Relaxed structures: SiGe

The amount of As in strained SiGe was varied, by putting it in place of one Ge atom (next to 3 Ge and 1 Si) in cells of 24 and 12 atoms. In each cell the atoms and the lattice normal to the strained plane relaxed.

As substituting for Ge (next to 3 Ge and 1 Si) in SiGe (Cm), under -1% of biaxial strain in the (10-10) plane ({211} on the underlying cubic axes), 8.33% As, relaxed in PBEsol:
24
Lattice="-7.7847 0 0 -3.8924 0.0097 -6.8518 -3.8924 -9.5211 0.0137" pbc="T T T"
Si -7.785 -7.097 -6.835
Si -11.677 -4.747 -6.838
Si -7.785 -4.741 -6.84
Ge -13.613 -7.858 -5.69
Ge -9.741 -7.858 -5.69
Ge -9.783 -0.781 -5.743
Ge -5.787 -0.781 -5.743
Si -11.677 -4.046 -4.571
Si -7.785 -4.033 -4.57
As -7.785 -1.615 -4.556
Ge -3.892 -1.666 -4.529
Si -9.719 -7.077 -3.426
Si -5.85 -7.077 -3.426
Si -9.731 -4.734 -3.416
Si -5.838 -4.734 -3.416
Ge -7.785 -7.853 -2.266
Ge -11.677 -7.833 -2.276
Ge -3.892 -0.768 -2.288
Ge -7.785 -0.763 -2.222
Ge -5.813 -1.67 -1.15
Ge -1.972 -1.67 -1.15
Si -9.728 -4.054 -1.141
Si -5.842 -4.054 -1.141
Si -7.785 -7.094 0.003

As substituting for Ge (next to 3 Ge and 1 Si) in SiGe (Cm), under -1% of biaxial strain in the (10-10) plane ({211} on the underlying cubic axes), 16.7% As, relaxed in PBEsol:
12
Lattice="-3.8924 0 0 1.9462 0.0242 3.4394 0 19.0416 0.1304" pbc="T T T"
Si 0 11.956 0.136
Si 0 14.301 0.144
Ge -1.946 1.669 1.136
Ge -1.946 8.749 1.188
Ge -1.946 11.208 1.305
Ge -1.946 18.265 1.257
Si 0 5.443 2.253
As 0 7.834 2.356
Si 0 15.037 2.42
Ge 0 17.433 2.426
Si -1.946 2.458 3.41
Si -1.946 4.803 3.421
